Relaxed structures: SO2

Hydrostatic pressure was applied to SO2. The atoms and the lattice relaxed at each pressure.

SO2 (P21), relaxed in HSE06+D3 (VASP):
{"group": "P2_1", "cell": {"a": 4.126, "b": 4.447, "c": 6.535, "beta": 101.68}, "sites": [["O", "2a", 0.1766, 0.5316, 0.8744], ["O", "2a", 0.1941, 0.7334, 0.3839], ["S", "2a", 0.1359, 0.0023, 0.2639]]}

SO2 (P21), relaxed in rev-vdW-DF2 (VASP):
{"group": "P2_1", "cell": {"a": 3.962, "b": 4.363, "c": 6.263, "beta": 101.45}, "sites": [["O", "2a", 0.1981, 0.5319, 0.8855], ["O", "2a", 0.1987, 0.7256, 0.3865], ["S", "2a", 0.1318, 0.0097, 0.2641]]}

SO2 (P21), relaxed in r2SCAN+D3(BJ) (VASP):
{"group": "P2_1", "cell": {"a": 3.957, "b": 4.352, "c": 6.154, "beta": 101.19}, "sites": [["O", "2a", 0.1962, 0.5263, 0.8878], ["O", "2a", 0.2012, 0.731, 0.389], ["S", "2a", 0.1302, 0.01, 0.2628]]}

SO2 (P21), at 0.5 GPa, relaxed in HSE06+D3 (VASP):
{"group": "P2_1", "cell": {"a": 4.018, "b": 4.359, "c": 6.392, "beta": 102.23}, "sites": [["O", "2a", 0.1895, 0.5333, 0.8806], ["O", "2a", 0.1936, 0.7288, 0.3839], ["S", "2a", 0.1319, 0.0051, 0.2631]]}

SO2 (P21), at 0.5 GPa, relaxed in rev-vdW-DF2 (VASP):
{"group": "P2_1", "cell": {"a": 3.887, "b": 4.3, "c": 6.168, "beta": 101.56}, "sites": [["O", "2a", 0.1995, 0.7223, 0.3867], ["O", "2a", 0.2054, 0.5331, 0.8892], ["S", "2a", 0.1306, 0.012, 0.2639]]}

SO2 (P21), at 0.5 GPa, relaxed in r2SCAN+D3(BJ) (VASP):
{"group": "P2_1", "cell": {"a": 3.888, "b": 4.288, "c": 6.08, "beta": 101.36}, "sites": [["O", "2a", 0.202, 0.7277, 0.3891], ["O", "2a", 0.2027, 0.5275, 0.8911], ["S", "2a", 0.1293, 0.012, 0.2626]]}

SO2 (P21), at 1 GPa, relaxed in HSE06+D3 (VASP):
{"group": "P2_1", "cell": {"a": 3.942, "b": 4.305, "c": 6.286, "beta": 102.31}, "sites": [["O", "2a", 0.1944, 0.7264, 0.3844], ["O", "2a", 0.1967, 0.5336, 0.8848], ["S", "2a", 0.1303, 0.0073, 0.2629]]}

SO2 (P21), at 1 GPa, relaxed in rev-vdW-DF2 (VASP):
{"group": "P2_1", "cell": {"a": 3.828, "b": 4.258, "c": 6.091, "beta": 101.58}, "sites": [["O", "2a", 0.1996, 0.7194, 0.3866], ["O", "2a", 0.2106, 0.5343, 0.8921], ["S", "2a", 0.1297, 0.0136, 0.2641]]}

SO2 (P21), at 1 GPa, relaxed in r2SCAN+D3(BJ) (VASP):
{"group": "P2_1", "cell": {"a": 3.833, "b": 4.245, "c": 6.02, "beta": 101.41}, "sites": [["O", "2a", 0.2023, 0.7252, 0.389], ["O", "2a", 0.2077, 0.5286, 0.8935], ["S", "2a", 0.1285, 0.0135, 0.2626]]}

SO2 (P21), at 1.5 GPa, relaxed in HSE06+D3 (VASP):
{"group": "P2_1", "cell": {"a": 3.88, "b": 4.261, "c": 6.205, "beta": 102.31}, "sites": [["O", "2a", 0.1945, 0.7241, 0.3848], ["O", "2a", 0.2024, 0.5341, 0.8877], ["S", "2a", 0.1288, 0.0091, 0.263]]}

SO2 (P21), at 1.5 GPa, relaxed in rev-vdW-DF2 (VASP):
{"group": "P2_1", "cell": {"a": 3.779, "b": 4.225, "c": 6.026, "beta": 101.53}, "sites": [["O", "2a", 0.1997, 0.7173, 0.3867], ["O", "2a", 0.2147, 0.535, 0.8943], ["S", "2a", 0.1289, 0.015, 0.2644]]}

SO2 (P21), at 1.5 GPa, relaxed in r2SCAN+D3(BJ) (VASP):
{"group": "P2_1", "cell": {"a": 3.787, "b": 4.213, "c": 5.967, "beta": 101.37}, "sites": [["O", "2a", 0.2029, 0.7235, 0.3892], ["O", "2a", 0.2115, 0.5289, 0.8956], ["S", "2a", 0.1279, 0.0149, 0.2628]]}
